Relaxed structures: Pb5SnS6

Hydrostatic pressure was applied to Pb5SnS6. The atoms and the lattice relaxed at each pressure.

Pb5SnS6 (P2/m), relaxed in BEEF-vdW (VASP):
{"group": "P2/m", "cell": {"a": 7.389, "b": 4.265, "c": 10.447, "beta": 90.01}, "sites": [["Pb", "1a", 0, 0, 0], ["Pb", "2m", 0.3337, 0, 0.6675], ["Pb", "2n", 0.1672, 0.5, 0.3317], ["S", "1c", 0, 0, 0.5], ["S", "1h", 0.5, 0.5, 0.5], ["S", "2m", 0.337, 0, 0.1627], ["S", "2n", 0.1704, 0.5, 0.8354], ["Sn", "1e", 0.5, 0.5, 0]]}

Pb5SnS6 (P2/m), at 1.5 GPa, relaxed in r2SCAN (VASP):
{"group": "P2/m", "cell": {"a": 7.228, "b": 4.172, "c": 10.218, "beta": 90.02}, "sites": [["Pb", "1a", 0, 0, 0], ["Pb", "2m", 0.3336, 0, 0.6674], ["Pb", "2n", 0.1671, 0.5, 0.331], ["S", "1c", 0, 0, 0.5], ["S", "1h", 0.5, 0.5, 0.5], ["S", "2m", 0.3379, 0, 0.1618], ["S", "2n", 0.1714, 0.5, 0.8359], ["Sn", "1e", 0.5, 0.5, 0]]}

Pb5SnS6 (P2/m), at 1.5 GPa, relaxed in PBEsol (GPAW):
{"group": "P2/m", "cell": {"a": 7.135, "b": 4.117, "c": 10.074, "beta": 90.03}, "sites": [["Pb", "1a", 0, 0, 0], ["Pb", "2m", 0.3335, 0, 0.6671], ["Pb", "2n", 0.167, 0.5, 0.3306], ["S", "1c", 0, 0, 0.5], ["S", "1h", 0.5, 0.5, 0.5], ["S", "2m", 0.3382, 0, 0.1616], ["S", "2n", 0.1718, 0.5, 0.836], ["Sn", "1e", 0.5, 0.5, 0]]}

Pb5SnS6 (P2/m), at 1.5 GPa, relaxed in BEEF-vdW (VASP):
{"group": "P2/m", "cell": {"a": 7.32, "b": 4.226, "c": 10.351, "beta": 90.01}, "sites": [["Pb", "1a", 0, 0, 0], ["Pb", "2m", 0.3336, 0, 0.6674], ["Pb", "2n", 0.1671, 0.5, 0.3314], ["S", "1c", 0, 0, 0.5], ["S", "1h", 0.5, 0.5, 0.5], ["S", "2m", 0.3372, 0, 0.1625], ["S", "2n", 0.1706, 0.5, 0.8355], ["Sn", "1e", 0.5, 0.5, 0]]}

Pb5SnS6 (P2/m), at 3 GPa, relaxed in r2SCAN (VASP):
{"group": "P2/m", "cell": {"a": 7.174, "b": 4.141, "c": 10.142, "beta": 90.02}, "sites": [["Pb", "1a", 0, 0, 0], ["Pb", "2m", 0.3335, 0, 0.6672], ["Pb", "2n", 0.1671, 0.5, 0.3307], ["S", "1c", 0, 0, 0.5], ["S", "1h", 0.5, 0.5, 0.5], ["S", "2m", 0.3381, 0, 0.1616], ["S", "2n", 0.1716, 0.5, 0.836], ["Sn", "1e", 0.5, 0.5, 0]]}

Pb5SnS6 (P2/m), at 3 GPa, relaxed in PBEsol (GPAW):
{"group": "P2/m", "cell": {"a": 7.087, "b": 4.089, "c": 9.998, "beta": 90.04}, "sites": [["Pb", "1a", 0, 0, 0], ["Pb", "2m", 0.3334, 0, 0.667], ["Pb", "2n", 0.1669, 0.5, 0.3303], ["S", "1c", 0, 0, 0.5], ["S", "1h", 0.5, 0.5, 0.5], ["S", "2m", 0.3385, 0, 0.1614], ["S", "2n", 0.172, 0.5, 0.8361], ["Sn", "1e", 0.5, 0.5, 0]]}

Pb5SnS6 (P2/m), at 3 GPa, relaxed in BEEF-vdW (VASP):
{"group": "P2/m", "cell": {"a": 7.26, "b": 4.191, "c": 10.264, "beta": 90.01}, "sites": [["Pb", "1a", 0, 0, 0], ["Pb", "2m", 0.3335, 0, 0.6672], ["Pb", "2n", 0.1671, 0.5, 0.3312], ["S", "1c", 0, 0, 0.5], ["S", "1h", 0.5, 0.5, 0.5], ["S", "2m", 0.3375, 0, 0.1623], ["S", "2n", 0.1709, 0.5, 0.8356], ["Sn", "1e", 0.5, 0.5, 0]]}

Pb5SnS6 (P2/m), at 4.5 GPa, relaxed in r2SCAN (VASP):
{"group": "P2/m", "cell": {"a": 7.126, "b": 4.113, "c": 10.07, "beta": 90.03}, "sites": [["Pb", "1a", 0, 0, 0], ["Pb", "2m", 0.3335, 0, 0.6671], ["Pb", "2n", 0.167, 0.5, 0.3305], ["S", "1c", 0, 0, 0.5], ["S", "1h", 0.5, 0.5, 0.5], ["S", "2m", 0.3384, 0, 0.1614], ["S", "2n", 0.1719, 0.5, 0.8361], ["Sn", "1e", 0.5, 0.5, 0]]}

Pb5SnS6 (P2/m), at 4.5 GPa, relaxed in PBEsol (GPAW):
{"group": "P2/m", "cell": {"a": 7.04, "b": 4.061, "c": 9.931, "beta": 90.06}, "sites": [["Pb", "1a", 0, 0, 0], ["Pb", "2m", 0.3334, 0, 0.6668], ["Pb", "2n", 0.1669, 0.5, 0.3301], ["S", "1c", 0, 0, 0.5], ["S", "1h", 0.5, 0.5, 0.5], ["S", "2m", 0.3388, 0, 0.1612], ["S", "2n", 0.1723, 0.5, 0.8362], ["Sn", "1e", 0.5, 0.5, 0]]}

Pb5SnS6 (P2/m), at 4.5 GPa, relaxed in BEEF-vdW (VASP):
{"group": "P2/m", "cell": {"a": 7.205, "b": 4.159, "c": 10.185, "beta": 90.01}, "sites": [["Pb", "1a", 0, 0, 0], ["Pb", "2m", 0.3334, 0, 0.6671], ["Pb", "2n", 0.167, 0.5, 0.3309], ["S", "1c", 0, 0, 0.5], ["S", "1h", 0.5, 0.5, 0.5], ["S", "2m", 0.3377, 0, 0.1621], ["S", "2n", 0.1712, 0.5, 0.8357], ["Sn", "1e", 0.5, 0.5, 0]]}
